Ti6IrNi (Pm-3)

Ti6IrNi was built from Ti6IrPd (Pm-3) by replacing Pd by Ni.

The geometry is from r2SCAN (VASP, 500 eV cutoff) under symmetry constraints. Single-point runs followed with RPA@r2SCAN (VASP). Values from PBEsol (VASP) and the machine-learned potential SevenNet-l3i5 follow a separate relaxation.

Computing times, on virtual CPUs of a shared AMD EPYC server
Method | k-points | One run
r2SCAN (VASP) | 8×8×8 | 2.9 min on 6 CPUs
PBEsol (VASP) | 8×8×8 | 2.4 min on 2 CPUs
v2-sregTM (VASP) | 8×8×8 | 4.4 min on 4 CPUs
RPA@r2SCAN (VASP) | n/a | 2.2 h on 16 CPUs
SevenNet-l3i5 | n/a | 1.2 s on 1 CPU
One run is the wall time to compute the 8-atom cell from scratch, at fixed geometry with those k-points, plus any analysis of its bands, orbitals and charges, which differs between methods. The RPA's time for a cell covers about twenty starts of its program, on the primitive cell and several k-meshes, which count as one run.

The properties listed below are for a state with no moment on Ni. The RPA's numerical error is about 5 meV per atom in a crystal with a clear gap and 15 in one without, or at times three times that, so it doesn't resolve smaller differences. Its formation energies count from magnetic elements whose own energies can be 0.1 to 0.2 eV per atom off. The density of states is a broadened average over interpolated bands, and can be 20% or more from the value at the Fermi level itself.

Cubic, Pm-3 (No. 200), with a = 4.963 Å
Ti 6f (0, 1/2, 0.255)
Ni 1b (1/2, 1/2, 1/2)
Ir 1a (0, 0, 0)

Formation energy (eV/atom): r2SCAN gives −0.390, PBEsol gives −0.393, RPA@r2SCAN gives −0.333, SevenNet-l3i5 gives −0.410
Volume per atom (Å³): r2SCAN gives 15.28, PBEsol gives 14.84, SevenNet-l3i5 gives 15.51
Bulk modulus (GPa): SevenNet-l3i5 gives 153
Density of states at E_F (states/eV per atom): r2SCAN gives 1.25, PBEsol gives 1.32

It has no band gap in r2SCAN, and the states at the Fermi level are mainly Ti d.

At 0 K, SevenNet-l3i5 finds no imaginary vibration in a supercell of 64 atoms.